Relaxed structures from a DFT study of InGaZnO4 (R3m) with Si on 4% of the In sites (4.9×10²⁰ cm⁻³); crystal with Ga and Zn in separate layers, periodic array of neutral dopants, at the undoped r2SCAN lattice

They can include metastable forms, forms that only their symmetry keeps from distorting, and reference structures, such as a clean host or a free molecule. Many lattices were held, and may come from another functional.

A doped cell (25 Ga, 24 In, 100 O, 1 Si and 25 Zn atoms), relaxed in r2SCAN on the undoped crystal's lattice:
175
Lattice="0 -9.557 -8.5883 8.2766 -4.7785 8.5883 -8.2766 -4.7785 8.5883" pbc="T T T"
Ga -1.691 -10.492 -6.076
Ga 1.643 -10.51 -6.063
Ga -0.018 -7.656 -6.053
O -0.041 -9.573 -6.011
O 1.619 -10.505 -4.11
O -1.943 -10.347 -4.056
O -0.029 -7.662 -4.081
In -4.936 -12.365 -3.058
In -1.685 -12.365 -3.058
In 1.647 -12.419 -3.057
In 4.966 -12.422 -3.051
In -0.066 -9.561 -3.058
In -1.691 -6.745 -3.058
Si -3.311 -9.557 -3.048
In 3.293 -9.553 -3.039
In 1.646 -6.696 -3.014
In -0.005 -3.84 -3.039
O -3.311 -11.129 -2.071
O -1.949 -8.771 -2.071
O 3.296 -11.467 -1.997
O -0.043 -11.444 -2.006
O 1.597 -8.62 -1.976
O -0.045 -5.775 -1.976
Zn -3.311 -11.414 -0.063
Zn -4.919 -8.628 -0.063
Zn -1.702 -8.628 -0.063
Zn -4.966 -14.324 -0.004
Zn -1.655 -14.324 -0.004
Zn -0.002 -11.468 -0.013
Zn 3.312 -11.473 -0.035
Zn 1.645 -8.607 -0.004
Zn 4.966 -8.611 -0.005
Zn -0.01 -5.74 -0.004
Zn 3.308 -5.736 -0.004
Zn 1.647 -2.862 -0.005
O -4.942 -12.395 0.532
O -1.68 -12.395 0.532
O 4.966 -12.398 0.529
O -0.037 -9.55 0.532
O -1.668 -6.726 0.532
O 1.661 -12.427 0.565
O -3.311 -9.557 0.6
O 3.301 -9.577 0.561
O 1.647 -6.695 0.555
O -0.022 -3.821 0.561
O 4.966 -14.336 2.326
Ga -3.311 -15.283 2.526
Ga 0.012 -15.289 2.526
Ga 3.346 -15.271 2.512
O -4.976 -14.327 2.503
O -1.645 -14.327 2.503
Ga 4.966 -12.465 2.512
Ga -4.965 -12.417 2.524
Ga -1.656 -12.417 2.524
Ga 1.673 -12.434 2.535
O -6.638 -11.478 2.506
O -3.311 -11.471 2.543
O 0.016 -11.478 2.506
Ga -6.614 -9.56 2.524
Ga -0.007 -9.56 2.524
Ga 3.315 -9.569 2.526
Ga 6.617 -9.569 2.526
O -4.968 -8.6 2.543
O -1.653 -8.6 2.543
O 1.653 -8.615 2.503
O 4.966 -8.607 2.505
Ga -4.96 -6.695 2.524
Ga -1.661 -6.695 2.524
Ga 1.648 -6.694 2.526
Ga 4.966 -6.691 2.519
O -3.311 -5.715 2.506
O -0.013 -5.73 2.503
O 3.307 -5.737 2.503
Ga -3.311 -3.802 2.535
Ga -0.008 -3.814 2.526
Ga 3.31 -3.822 2.519
O 1.65 -2.864 2.505
O 1.696 -14.351 2.577
O 3.344 -11.496 2.577
O 6.588 -11.496 2.577
Ga -3.311 -9.557 2.556
O -1.662 -2.824 2.577
O -3.311 -15.281 4.477
O 0.037 -15.284 4.479
O 3.598 -15.125 4.532
O 4.966 -12.756 4.532
O -4.983 -12.425 4.49
O -1.638 -12.425 4.49
O 1.684 -12.441 4.507
O -6.631 -9.571 4.49
O -3.311 -9.557 4.504
O 0.009 -9.571 4.49
O 3.322 -9.592 4.479
O 6.609 -9.592 4.479
O -4.958 -6.675 4.49
O -1.663 -6.675 4.49
O 1.646 -6.695 4.477
O 4.966 -6.694 4.471
O -3.311 -3.79 4.507
O -0.025 -3.795 4.479
O 3.307 -3.821 4.471
In 0.008 -17.198 5.531
In -1.638 -14.332 5.55
In 1.721 -14.339 5.53
In 3.347 -11.524 5.53
In 1.661 -8.618 5.55
In 4.966 -8.611 5.531
In -6.609 -5.721 5.55
In -0.012 -5.721 5.55
In 3.309 -5.735 5.537
In 6.623 -5.735 5.537
In -3.311 -11.473 5.558
In 0.01 -11.474 5.575
In -4.97 -8.599 5.558
In -1.651 -8.599 5.558
In -3.311 -5.723 5.575
O 3.605 -13.549 6.517
O -1.641 -16.246 6.591
O 1.698 -16.222 6.583
O -3.311 -13.39 6.613
O 0.058 -13.399 6.612
O 1.701 -10.554 6.612
O 4.966 -10.562 6.583
O -4.973 -10.517 6.617
O -1.648 -10.517 6.617
O 3.317 -7.659 6.591
O 6.615 -7.659 6.591
O -6.63 -7.64 6.613
O -3.311 -7.638 6.617
O 0.009 -7.64 6.613
O 1.647 -4.766 6.591
O 4.966 -4.779 6.6
O -4.953 -4.719 6.612
O -1.668 -4.719 6.612
Zn -1.656 -16.251 8.553
Zn 1.657 -16.246 8.575
Zn 0.01 -13.386 8.584
Zn -1.653 -10.514 8.585
Zn 1.666 -10.518 8.584
Zn 4.966 -10.515 8.575
Zn -3.311 -7.643 8.585
Zn 0.009 -7.641 8.583
Zn 3.314 -7.643 8.553
Zn 6.618 -7.643 8.553
Zn 1.659 -4.777 8.553
Zn 4.966 -4.779 8.572
O -1.646 -14.355 9.149
O 1.693 -14.329 9.12
O -3.311 -11.476 9.139
O 0.008 -11.473 9.143
O 3.324 -11.504 9.12
O -4.973 -8.597 9.139
O -1.649 -8.597 9.139
O 1.677 -8.6 9.149
O -6.634 -5.716 9.149
O -3.311 -5.725 9.143
O 0.012 -5.716 9.149
O 3.288 -5.747 9.118
O 6.644 -5.747 9.118
O -0.005 -17.206 9.154
O 4.966 -8.595 9.154
O 0.002 -13.393 11.091
Ga 0.007 -11.472 11.114
O -1.651 -10.515 11.092
O 1.668 -10.508 11.091
Ga -1.655 -8.601 11.107
Ga 1.663 -8.592 11.114
O -3.311 -7.641 11.092
O 0.005 -7.643 11.093
O 3.318 -7.603 11.166
O 0.009 -11.474 13.065
O -1.652 -8.599 13.059
O 1.68 -8.573 13.067
O 0.008 -9.545 15.179
Zn -0.004 -9.556 17.142
